Computed properties of NiAuIn (Imma)

The starting structure is a calculated one from the Alexandria database (agm005690651).

Method
We optimised the atoms and lattice with plane-wave r2SCAN in our DFT code, keeping the symmetry. For comparison we relaxed it with PBEsol (our DFT code).

Computing times, on virtual CPUs of a shared AMD EPYC server
Method | k-points | One run
r2SCAN (our DFT code) | 9×9×9 | 89 s on 1 CPU
PBEsol (our DFT code) | 9×9×9 | 56 s on 1 CPU
TM (VASP) | 9×9×9 | not given
r2SCAN+rVV10 (our DFT code) | 9×9×9 | 49 s on 1 CPU
HSE06 (our DFT code) | 7×7×7 | 59 s on 6 CPUs
HISS (our DFT code) | 7×7×7 | 65 s on 6 CPUs
PBEsol+DMFT (w2dynamics) | 8×8×8 | not given
One run is the wall time to compute the 6-atom cell from scratch, at fixed geometry with those k-points, plus any analysis of its bands, orbitals and charges, which differs between methods. DMFT's k-points and times are for primitive cells, which can have fewer atoms, and one run covers its bands and all the iterations of its loop.

The properties listed below are for a state with no moment on Ni. The plasma energy is the unscreened one, from the bands' slopes on the Fermi surface, which was sampled on a fine grid of its own, and not on the k-mesh. It is not the plasmon's energy, which is shifted by transitions between bands. Among metals that have been measured, Drude fits to optical data mostly come within 10% of such values for simple and noble metals. They are up to about 40% lower for transition metals and their compounds, and lower still for strongly correlated ones. The mean over directions is a root mean square. Spin-orbit coupling can matter with Au: in tests on metals with 5d elements, it lowered the plasma energy by 5% typically and 17% at most. The product ρλ of resistivity and mean free path follows from the Fermi surface alone, which was sampled on a fine grid of its own, and not on the k-mesh. It assumes one mean free path λ for all electrons, and gives neither ρ nor λ by itself. The smaller it is, the less resistivity a thin film's or wire's surfaces add. As a guide to real films it is rough: among metals that have been measured, fits to resistivity against thickness match it for some, and are larger for most, at times tenfold. The mean over directions is a harmonic one. Spin-orbit coupling can matter with Au: in tests on W and Pt, it raised ρλ by 10 to 25%.

Properties
Formation energy (eV/atom): r2SCAN gives −0.162, PBEsol gives −0.137
Volume per atom (Å³): r2SCAN gives 18.30, PBEsol gives 17.97
Drude plasma energy (mean over directions), in eV: r2SCAN gives 3.20, PBEsol gives 3.21
Resistivity times mean free path, ρλ (mean over directions), in 10⁻¹⁶ Ω m²: r2SCAN gives 23.4, PBEsol gives 22.0

It has no band gap in r2SCAN. It has none in HSE06 or HISS either. Dynamical mean-field theory (PBEsol+DMFT in w2dynamics; U = 8.5 eV and J = 0.93 eV on Ni d) describes the paramagnet at 600 K. Such results depend on U and J. The paramagnet is a Fermi liquid. It has a mass enhancement of 1.3 and no large unscreened d moment.

Stability
At 0 K, PBEsol finds no imaginary vibration in a supercell of 48 atoms.

Structure
data_NiAuIn
_symmetry_space_group_name_H-M 'Imma'
_symmetry_Int_Tables_number 74
_cell_length_a 5.53
_cell_length_b 6.64
_cell_length_c 5.98
_cell_angle_alpha 90
_cell_angle_beta 90
_cell_angle_gamma 90
loop_
_atom_site_label
_atom_site_fract_x
_atom_site_fract_y
_atom_site_fract_z
Ni1 0.25 0.25 0.75
In1 0 0 0.5
Au1 0 0 0